Relaxed structures: Pt3Ga7

In Pt3Ga7, every Ga atom was replaced by Al, Si or In. Each began in the structure of Pt3Ga7, and the atoms and the lattice relaxed within its symmetry.

Pt3Ga7 (Im-3m), relaxed in LDA (VASP):
{"group": "Im-3m", "cell": {"a": 8.699}, "sites": [["Ga", "12d", 0, 0.25, 0.5], ["Ga", "16f", 0.1648, 0.1648, 0.1648], ["Pt", "12e", 0, 0, 0.341]]}

Pt3In7 (Im-3m), relaxed in LDA (VASP):
{"group": "Im-3m", "cell": {"a": 9.376}, "sites": [["In", "12d", 0, 0.25, 0.5], ["In", "16f", 0.163, 0.163, 0.163], ["Pt", "12e", 0, 0, 0.3456]]}

Pt3Al7 (Im-3m), held on the lattice of Pt3Ga7, relaxed in LDA (VASP):
{"group": "Im-3m", "cell": {"a": 8.699}, "sites": [["Al", "12d", 0, 0.25, 0.5], ["Al", "16f", 0.1614, 0.1614, 0.1614], ["Pt", "12e", 0, 0, 0.341]]}
